Relaxed structures: Zr

A uniaxial stress strained pure Zr along [11-20]. Positive strain is tensile. The atoms and the rest of the lattice relaxed, so that the only stress is the imposed one.

Zr (P63/mmc), -1.2% uniaxial strain along [11-20], relaxed in PBEsol (our DFT code):
{"group": "Cmcm", "cell": {"a": 3.143, "b": 5.538, "c": 5.139}, "sites": [["Zr", "4c", 0, 0.3374, 0.25]]}

Zr (P63/mmc), -1.2% uniaxial strain along [11-20], relaxed in PW91 (Quantum ESPRESSO):
{"group": "Cmcm", "cell": {"a": 3.186, "b": 5.612, "c": 5.19}, "sites": [["Zr", "4c", 0, 0.337, 0.25]]}

Zr (P63/mmc), -1.2% uniaxial strain along [11-20], relaxed in r2SCAN (our DFT code):
{"group": "Cmcm", "cell": {"a": 3.202, "b": 5.637, "c": 5.181}, "sites": [["Zr", "4c", 0, 0.3363, 0.25]]}

Zr (P63/mmc), +1.2% uniaxial strain along [11-20], relaxed in PBEsol (our DFT code):
{"group": "Cmcm", "cell": {"a": 3.22, "b": 5.481, "c": 5.108}, "sites": [["Zr", "4c", 0, 0.3294, 0.75]]}

Zr (P63/mmc), +1.2% uniaxial strain along [11-20], relaxed in PW91 (Quantum ESPRESSO):
{"group": "Cmcm", "cell": {"a": 3.263, "b": 5.557, "c": 5.159}, "sites": [["Zr", "4c", 0, 0.3299, 0.75]]}

Zr (P63/mmc), +1.2% uniaxial strain along [11-20], relaxed in r2SCAN (our DFT code):
{"group": "Cmcm", "cell": {"a": 3.28, "b": 5.591, "c": 5.15}, "sites": [["Zr", "4c", 0, 0.3306, 0.75]]}

Zr (P63/mmc), +2.4% uniaxial strain along [11-20], relaxed in PBEsol (our DFT code):
{"group": "Cmcm", "cell": {"a": 3.258, "b": 5.452, "c": 5.086}, "sites": [["Zr", "4c", 0, 0.326, 0.75]]}

Zr (P63/mmc), +2.4% uniaxial strain along [11-20], relaxed in PW91 (Quantum ESPRESSO):
{"group": "Cmcm", "cell": {"a": 3.302, "b": 5.53, "c": 5.139}, "sites": [["Zr", "4c", 0, 0.3268, 0.75]]}

Zr (P63/mmc), +2.4% uniaxial strain along [11-20], relaxed in r2SCAN (our DFT code):
{"group": "Cmcm", "cell": {"a": 3.319, "b": 5.57, "c": 5.128}, "sites": [["Zr", "4c", 0, 0.3284, 0.75]]}

Zr (P63/mmc), +2.4% uniaxial strain along [11-20], other dimensions held, relaxed in PBEsol (our DFT code):
{"group": "Cmcm", "cell": {"a": 3.258, "b": 5.511, "c": 5.125}, "sites": [["Zr", "4c", 0, 0.3284, 0.75]]}

Zr (P63/mmc), +2.4% uniaxial strain along [11-20], other dimensions held, relaxed in PW91 (Quantum ESPRESSO):
{"group": "Cmcm", "cell": {"a": 3.302, "b": 5.585, "c": 5.175}, "sites": [["Zr", "4c", 0, 0.3289, 0.75]]}

Zr (P63/mmc), +2.4% uniaxial strain along [11-20], other dimensions held, relaxed in r2SCAN (our DFT code):
{"group": "Cmcm", "cell": {"a": 3.319, "b": 5.614, "c": 5.167}, "sites": [["Zr", "4c", 0, 0.3297, 0.75]]}
